Relaxed structures: Ni3Ag6InSb

A uniaxial stress strained Ni3Ag6InSb along [010]. Positive strain is tensile. Indices refer to the conventional cell of the ordered crystal (Cm). The atoms and the rest of the lattice relaxed, so that the only stress is the imposed one.

Ni3Ag6InSb (Cm), relaxed in r2SCAN:
{"group": "Cm", "cell": {"a": 8.65, "b": 4.064, "c": 10.631, "beta": 107.86}, "sites": [["Ag", "2a", 0.0448, 0.5, 0.8282], ["Ag", "2a", 0.1299, 0.5, 0.4478], ["Ag", "2a", 0.2288, 0.5, 0.0914], ["Ag", "2a", 0.2728, 0, 0.9176], ["Ag", "2a", 0.3716, 0, 0.5408], ["Ag", "2a", 0.4567, 0, 0.178], ["In", "2a", 0.1858, 0, 0.2728], ["Ni", "2a", 0.0928, 0, 0.6455], ["Ni", "2a", 0.4114, 0.5, 0.3645], ["Ni", "2a", 0.4969, 0.5, 0.9963], ["Sb", "2a", 0.3085, 0.5, 0.7172]]}

Ni3Ag6InSb (Cm), -1% uniaxial strain along [010], relaxed in r2SCAN:
{"group": "Cm", "cell": {"a": 8.71, "b": 4.021, "c": 10.656, "beta": 107.63}, "sites": [["Ag", "2a", 0.0444, 0.5, 0.8284], ["Ag", "2a", 0.1294, 0.5, 0.4478], ["Ag", "2a", 0.228, 0.5, 0.0908], ["Ag", "2a", 0.2738, 0, 0.9178], ["Ag", "2a", 0.3723, 0, 0.5402], ["Ag", "2a", 0.4567, 0, 0.178], ["In", "2a", 0.1866, 0, 0.2731], ["Ni", "2a", 0.0931, 0, 0.6465], ["Ni", "2a", 0.4104, 0.5, 0.3631], ["Ni", "2a", 0.4983, 0.5, 0.9981], ["Sb", "2a", 0.307, 0.5, 0.7161]]}

Ni3Ag6InSb (Cm), -1% uniaxial strain along [010], relaxed in PBEsol:
{"group": "Cm", "cell": {"a": 8.708, "b": 3.973, "c": 10.454, "beta": 107.18}, "sites": [["Ag", "2a", 0.0453, 0.5, 0.8267], ["Ag", "2a", 0.1296, 0.5, 0.4503], ["Ag", "2a", 0.2283, 0.5, 0.0911], ["Ag", "2a", 0.2733, 0, 0.9161], ["Ag", "2a", 0.3709, 0, 0.5407], ["Ag", "2a", 0.4564, 0, 0.1781], ["In", "2a", 0.1858, 0, 0.2733], ["Ni", "2a", 0.091, 0, 0.643], ["Ni", "2a", 0.4116, 0.5, 0.3649], ["Ni", "2a", 0.4978, 0.5, 0.9969], ["Sb", "2a", 0.3099, 0.5, 0.7188]]}

Ni3Ag6InSb (Cm), -1% uniaxial strain along [010], relaxed in HSE06:
{"group": "Cm", "cell": {"a": 8.745, "b": 4.019, "c": 10.744, "beta": 107.8}, "sites": [["Ag", "2a", 0.0429, 0.5, 0.8267], ["Ag", "2a", 0.1297, 0.5, 0.4483], ["Ag", "2a", 0.2264, 0.5, 0.0893], ["Ag", "2a", 0.2744, 0, 0.9179], ["Ag", "2a", 0.3736, 0, 0.5415], ["Ag", "2a", 0.4568, 0, 0.1786], ["In", "2a", 0.1868, 0, 0.2728], ["Ni", "2a", 0.099, 0, 0.6542], ["Ni", "2a", 0.4062, 0.5, 0.3578], ["Ni", "2a", 0.4979, 0.5, 0.998], ["Sb", "2a", 0.3065, 0.5, 0.715]]}

Ni3Ag6InSb (Cm), -0.5% uniaxial strain along [010], relaxed in r2SCAN:
{"group": "Cm", "cell": {"a": 8.682, "b": 4.041, "c": 10.643, "beta": 107.73}, "sites": [["Ag", "2a", 0.0446, 0.5, 0.8283], ["Ag", "2a", 0.1297, 0.5, 0.4478], ["Ag", "2a", 0.2284, 0.5, 0.0911], ["Ag", "2a", 0.2733, 0, 0.9177], ["Ag", "2a", 0.3719, 0, 0.5405], ["Ag", "2a", 0.4567, 0, 0.1779], ["In", "2a", 0.1862, 0, 0.273], ["Ni", "2a", 0.093, 0, 0.6461], ["Ni", "2a", 0.4109, 0.5, 0.3637], ["Ni", "2a", 0.4977, 0.5, 0.9973], ["Sb", "2a", 0.3077, 0.5, 0.7166]]}

Ni3Ag6InSb (Cm), -0.5% uniaxial strain along [010], relaxed in PBEsol:
{"group": "Cm", "cell": {"a": 8.685, "b": 3.993, "c": 10.435, "beta": 107.21}, "sites": [["Ag", "2a", 0.0456, 0.5, 0.8267], ["Ag", "2a", 0.1298, 0.5, 0.4503], ["Ag", "2a", 0.2288, 0.5, 0.0914], ["Ag", "2a", 0.2729, 0, 0.916], ["Ag", "2a", 0.3705, 0, 0.5408], ["Ag", "2a", 0.4564, 0, 0.178], ["In", "2a", 0.1853, 0, 0.2731], ["Ni", "2a", 0.0907, 0, 0.6427], ["Ni", "2a", 0.4119, 0.5, 0.3654], ["Ni", "2a", 0.4975, 0.5, 0.9965], ["Sb", "2a", 0.3107, 0.5, 0.7191]]}

Ni3Ag6InSb (Cm), -0.5% uniaxial strain along [010], relaxed in HSE06:
{"group": "Cm", "cell": {"a": 8.717, "b": 4.039, "c": 10.734, "beta": 107.92}, "sites": [["Ag", "2a", 0.043, 0.5, 0.8265], ["Ag", "2a", 0.1301, 0.5, 0.4484], ["Ag", "2a", 0.2264, 0.5, 0.0895], ["Ag", "2a", 0.2739, 0, 0.918], ["Ag", "2a", 0.3735, 0, 0.5418], ["Ag", "2a", 0.4567, 0, 0.1787], ["In", "2a", 0.1864, 0, 0.2727], ["Ni", "2a", 0.0995, 0, 0.654], ["Ni", "2a", 0.4065, 0.5, 0.3581], ["Ni", "2a", 0.4969, 0.5, 0.9968], ["Sb", "2a", 0.3071, 0.5, 0.7156]]}

Ni3Ag6InSb (Cm), +0.5% uniaxial strain along [010], relaxed in r2SCAN:
{"group": "Cm", "cell": {"a": 8.627, "b": 4.082, "c": 10.619, "beta": 107.97}, "sites": [["Ag", "2a", 0.045, 0.5, 0.8281], ["Ag", "2a", 0.1301, 0.5, 0.4479], ["Ag", "2a", 0.2292, 0.5, 0.0916], ["Ag", "2a", 0.2724, 0, 0.9175], ["Ag", "2a", 0.3712, 0, 0.541], ["Ag", "2a", 0.4567, 0, 0.178], ["In", "2a", 0.1855, 0, 0.2727], ["Ni", "2a", 0.0927, 0, 0.6449], ["Ni", "2a", 0.4118, 0.5, 0.3651], ["Ni", "2a", 0.4963, 0.5, 0.9955], ["Sb", "2a", 0.3092, 0.5, 0.7177]]}

Ni3Ag6InSb (Cm), +0.5% uniaxial strain along [010], relaxed in PBEsol:
{"group": "Cm", "cell": {"a": 8.636, "b": 4.033, "c": 10.403, "beta": 107.31}, "sites": [["Ag", "2a", 0.0461, 0.5, 0.8267], ["Ag", "2a", 0.1302, 0.5, 0.4503], ["Ag", "2a", 0.2298, 0.5, 0.0919], ["Ag", "2a", 0.2722, 0, 0.9157], ["Ag", "2a", 0.3696, 0, 0.5411], ["Ag", "2a", 0.4564, 0, 0.178], ["In", "2a", 0.1844, 0, 0.2727], ["Ni", "2a", 0.09, 0, 0.6419], ["Ni", "2a", 0.4125, 0.5, 0.3665], ["Ni", "2a", 0.4968, 0.5, 0.9955], ["Sb", "2a", 0.3121, 0.5, 0.7198]]}

Ni3Ag6InSb (Cm), +0.5% uniaxial strain along [010], relaxed in HSE06:
{"group": "Cm", "cell": {"a": 8.662, "b": 4.08, "c": 10.716, "beta": 108.19}, "sites": [["Ag", "2a", 0.0437, 0.5, 0.826], ["Ag", "2a", 0.131, 0.5, 0.4488], ["Ag", "2a", 0.2264, 0.5, 0.0898], ["Ag", "2a", 0.2731, 0, 0.9183], ["Ag", "2a", 0.3732, 0, 0.5425], ["Ag", "2a", 0.4564, 0, 0.1791], ["In", "2a", 0.1854, 0, 0.2725], ["Ni", "2a", 0.1005, 0, 0.6538], ["Ni", "2a", 0.4069, 0.5, 0.3586], ["Ni", "2a", 0.4942, 0.5, 0.9931], ["Sb", "2a", 0.3092, 0.5, 0.7174]]}

Ni3Ag6InSb (Cm), +1% uniaxial strain along [010], relaxed in r2SCAN:
{"group": "Cm", "cell": {"a": 8.599, "b": 4.102, "c": 10.613, "beta": 108.1}, "sites": [["Ag", "2a", 0.0453, 0.5, 0.8281], ["Ag", "2a", 0.1303, 0.5, 0.4478], ["Ag", "2a", 0.2296, 0.5, 0.0919], ["Ag", "2a", 0.272, 0, 0.9174], ["Ag", "2a", 0.3709, 0, 0.5412], ["Ag", "2a", 0.4566, 0, 0.178], ["In", "2a", 0.1851, 0, 0.2725], ["Ni", "2a", 0.0925, 0, 0.6444], ["Ni", "2a", 0.4122, 0.5, 0.3658], ["Ni", "2a", 0.4957, 0.5, 0.9948], ["Sb", "2a", 0.3098, 0.5, 0.7181]]}

Ni3Ag6InSb (Cm), +1% uniaxial strain along [010], relaxed in PBEsol:
{"group": "Cm", "cell": {"a": 8.611, "b": 4.053, "c": 10.391, "beta": 107.39}, "sites": [["Ag", "2a", 0.0463, 0.5, 0.8266], ["Ag", "2a", 0.1304, 0.5, 0.4502], ["Ag", "2a", 0.2303, 0.5, 0.0922], ["Ag", "2a", 0.2718, 0, 0.9156], ["Ag", "2a", 0.3693, 0, 0.5413], ["Ag", "2a", 0.4564, 0, 0.178], ["In", "2a", 0.184, 0, 0.2724], ["Ni", "2a", 0.0897, 0, 0.6415], ["Ni", "2a", 0.4129, 0.5, 0.367], ["Ni", "2a", 0.4964, 0.5, 0.995], ["Sb", "2a", 0.3127, 0.5, 0.7201]]}

Ni3Ag6InSb (Cm), +1% uniaxial strain along [010], relaxed in HSE06:
{"group": "Cm", "cell": {"a": 8.63, "b": 4.1, "c": 10.711, "beta": 108.33}, "sites": [["Ag", "2a", 0.0441, 0.5, 0.8259], ["Ag", "2a", 0.1312, 0.5, 0.449], ["Ag", "2a", 0.2266, 0.5, 0.09], ["Ag", "2a", 0.2729, 0, 0.9184], ["Ag", "2a", 0.3728, 0, 0.5428], ["Ag", "2a", 0.4563, 0, 0.1793], ["In", "2a", 0.185, 0, 0.2724], ["Ni", "2a", 0.1006, 0, 0.6535], ["Ni", "2a", 0.4072, 0.5, 0.359], ["Ni", "2a", 0.4932, 0.5, 0.9917], ["Sb", "2a", 0.3101, 0.5, 0.718]]}

Ni3Ag6InSb (Cm), +1% uniaxial strain along [010], other dimensions held, relaxed in r2SCAN:
{"group": "Cm", "cell": {"a": 8.653, "b": 4.102, "c": 10.632, "beta": 107.84}, "sites": [["Ag", "2a", 0.0452, 0.5, 0.8285], ["Ag", "2a", 0.1302, 0.5, 0.4478], ["Ag", "2a", 0.2295, 0.5, 0.0918], ["Ag", "2a", 0.2722, 0, 0.9176], ["Ag", "2a", 0.3711, 0, 0.5407], ["Ag", "2a", 0.4566, 0, 0.1779], ["In", "2a", 0.1851, 0, 0.2725], ["Ni", "2a", 0.0925, 0, 0.6453], ["Ni", "2a", 0.4118, 0.5, 0.365], ["Ni", "2a", 0.4962, 0.5, 0.9955], ["Sb", "2a", 0.3095, 0.5, 0.7175]]}

Ni3Ag6InSb (Cm), +1% uniaxial strain along [010], other dimensions held, relaxed in PBEsol:
{"group": "Cm", "cell": {"a": 8.661, "b": 4.053, "c": 10.417, "beta": 107.26}, "sites": [["Ag", "2a", 0.0462, 0.5, 0.8269], ["Ag", "2a", 0.1302, 0.5, 0.4502], ["Ag", "2a", 0.2301, 0.5, 0.0921], ["Ag", "2a", 0.2719, 0, 0.9157], ["Ag", "2a", 0.3696, 0, 0.541], ["Ag", "2a", 0.4564, 0, 0.1779], ["In", "2a", 0.1841, 0, 0.2725], ["Ni", "2a", 0.0897, 0, 0.6419], ["Ni", "2a", 0.4128, 0.5, 0.3667], ["Ni", "2a", 0.4966, 0.5, 0.9952], ["Sb", "2a", 0.3124, 0.5, 0.7199]]}

Ni3Ag6InSb (Cm), +1% uniaxial strain along [010], other dimensions held, relaxed in HSE06:
{"group": "Cm", "cell": {"a": 8.693, "b": 4.1, "c": 10.72, "beta": 108.05}, "sites": [["Ag", "2a", 0.0441, 0.5, 0.826], ["Ag", "2a", 0.1311, 0.5, 0.449], ["Ag", "2a", 0.2265, 0.5, 0.0899], ["Ag", "2a", 0.2731, 0, 0.9184], ["Ag", "2a", 0.373, 0, 0.5423], ["Ag", "2a", 0.4562, 0, 0.1792], ["In", "2a", 0.1847, 0, 0.2722], ["Ni", "2a", 0.1009, 0, 0.6545], ["Ni", "2a", 0.4066, 0.5, 0.3582], ["Ni", "2a", 0.4938, 0.5, 0.9926], ["Sb", "2a", 0.31, 0.5, 0.7176]]}
